Relaxed structures: SnSi3Ge4

In SnSi3Ge4, a fraction x of the Si atoms was replaced by Pb. Every composition used one cell of 8 atoms with 3 of these sites, and the atoms and the lattice relaxed.

SnSi3Ge4 (Amm2), relaxed in PBE (our DFT code):
{"group": "Amm2", "cell": {"a": 4.059, "b": 8.14, "c": 11.526}, "sites": [["Ge", "2a", 0, 0, 0.1384], ["Ge", "2a", 0, 0, 0.6242], ["Ge", "4e", 0.5, 0.2378, 0.3691], ["Si", "2b", 0.5, 0, 0.4989], ["Si", "4d", 0, 0.2492, 0.2502], ["Sn", "2b", 0.5, 0, 0.9998]]}

SnSi3Ge4 (Amm2), relaxed in LDA (VASP):
{"group": "Amm2", "cell": {"a": 3.999, "b": 8.018, "c": 11.346}, "sites": [["Ge", "2a", 0, 0, 0.1382], ["Ge", "2a", 0, 0, 0.6242], ["Ge", "4e", 0.5, 0.2381, 0.3692], ["Si", "2b", 0.5, 0, 0.499], ["Si", "4d", 0, 0.2499, 0.2502], ["Sn", "2b", 0.5, 0, 0.9997]]}

SnPbSi2Ge4 (Pm), relaxed in LDA (VASP):
{"group": "Pm", "cell": {"a": 7.156, "b": 4.128, "c": 7.214, "beta": 109.36}, "sites": [["Ge", "1a", 0.1122, 0, 0.8513], ["Ge", "1a", 0.634, 0, 0.4005], ["Ge", "1b", 0.1305, 0.5, 0.3924], ["Ge", "1b", 0.6212, 0.5, 0.8489], ["Pb", "1a", 0.5011, 0, 0.0049], ["Si", "1a", 0.0005, 0, 0.5006], ["Si", "1b", 0.5001, 0.5, 0.5002], ["Sn", "1b", 0.0005, 0.5, 0.0012]]}

SnPbSi2Ge4 (Pm), relaxed in r2SCAN (our DFT code):
{"group": "Pm", "cell": {"a": 7.2, "b": 4.151, "c": 7.245, "beta": 109.38}, "sites": [["Ge", "1a", 0.1128, 0, 0.8518], ["Ge", "1a", 0.6336, 0, 0.3997], ["Ge", "1b", 0.1305, 0.5, 0.3923], ["Ge", "1b", 0.6212, 0.5, 0.8496], ["Pb", "1a", 0.5008, 0, 0.0036], ["Si", "1a", 0.0005, 0, 0.5015], ["Si", "1b", 0.5004, 0.5, 0.5013], ["Sn", "1b", 0.0001, 0.5, 0.0002]]}

SnPb2SiGe4 (Amm2), relaxed in LDA (CP2K):
{"group": "Amm2", "cell": {"a": 4.203, "b": 8.399, "c": 11.958}, "sites": [["Ge", "2a", 0, 0, 0.1226], ["Ge", "2a", 0, 0, 0.6106], ["Ge", "4e", 0.5, 0.237, 0.3835], ["Pb", "4d", 0, 0.2495, 0.7502], ["Si", "2b", 0.5, 0, 0.4996], ["Sn", "2b", 0.5, 0, 0.9997]]}

SnPb3Ge4 (Amm2), relaxed in LDA (VASP):
{"group": "Amm2", "cell": {"a": 4.412, "b": 8.828, "c": 12.5}, "sites": [["Ge", "2a", 0, 0, 0.1207], ["Ge", "2a", 0, 0, 0.6253], ["Ge", "4e", 0.5, 0.2454, 0.8771], ["Pb", "2b", 0.5, 0, 0.4997], ["Pb", "4d", 0, 0.2495, 0.25], ["Sn", "2b", 0.5, 0, 0.0001]]}

SnPb3Ge4 (Amm2), relaxed in r2SCAN (our DFT code):
{"group": "Amm2", "cell": {"a": 4.447, "b": 8.889, "c": 12.597}, "sites": [["Ge", "2a", 0, 0, 0.1208], ["Ge", "2a", 0, 0, 0.6251], ["Ge", "4e", 0.5, 0.2457, 0.877], ["Pb", "2b", 0.5, 0, 0.4999], ["Pb", "4d", 0, 0.2497, 0.2501], ["Sn", "2b", 0.5, 0, 0.0001]]}
